Crystal record: Hg2Mg3Zn3S4Se4 (P1)

This crystal was modelled from HgZn3S2Se2 (Cm; itself made from ZnS by substitution) by replacing 50% of the Zn by Mg in an ordered pattern.

Method
VASP relaxed the cell in PBE, with PBE PAW potentials (Mg, S, Zn, Se, Hg), a 450 eV cutoff, Gaussian smearing of 0.02 eV. That geometry also served for the hybrid HSE06@PBE (GPAW).

Computing times, on virtual CPUs of a shared server
Method | k-points | One run
PBE (VASP) | 4×4×4 | not given
mBJ (VASP) | 4×4×4 | not given
HSE06@PBE (GPAW) | 2×2×2 | 3 min on 4 CPUs
One run is the wall time to compute the 16-atom cell from scratch, at fixed geometry with those k-points, plus any analysis of its bands, orbitals and charges, which differs between methods.

Spin-orbit coupling is left out of the properties listed below, though the crystal holds Hg. The formation energy's elemental references include the S8 molecule.

Structure
The crystal is triclinic (P1). Its primitive cell in extended XYZ format, in Å:
16
Lattice="-6.8047 2.0682 0.0036 -0.0081 8.2459 0.0038 1.2437 -4.1274 -7.0154" pbc="T T T"
S -3.036 -2.11 -6.57
S -3.157 2.11 -6.528
S -0.018 0.004 -5
S -0.14 4.109 -4.965
Mg -5.488 6.17 -6.932
Mg -2.439 0.012 -5.372
Mg -3.176 6.189 -1.655
Zn -5.495 2.074 -6.932
Zn -2.467 4.108 -5.364
Zn -3.121 2.074 -1.656
Se -3.588 0.062 -3.046
Se -3.589 4.077 -3.096
Se -0.641 6.129 -1.189
Se -0.665 2.112 -1.179
Hg 0.57 -2.069 -3.57
Hg 0.57 2.059 -3.538

Properties
Property | Method and value
Band gap (eV) | PBE gives 1.10, HSE06@PBE gives 2.02
Formation energy (eV/atom) | PBE gives −0.804
Volume per atom (Å³) | PBE gives 24.59

In PBE the gap is direct in this ordered cell; the valence edge is mainly Se p and S p.

Stability
At 0 K, the machine-learned potential PET-OMat-S+D3(BJ) finds no imaginary vibration at the zone centre. Its PBE energy of mixing from HgZn3S2Se2 and HgMg3S2Se2 in the Cm structure is +5 meV/atom.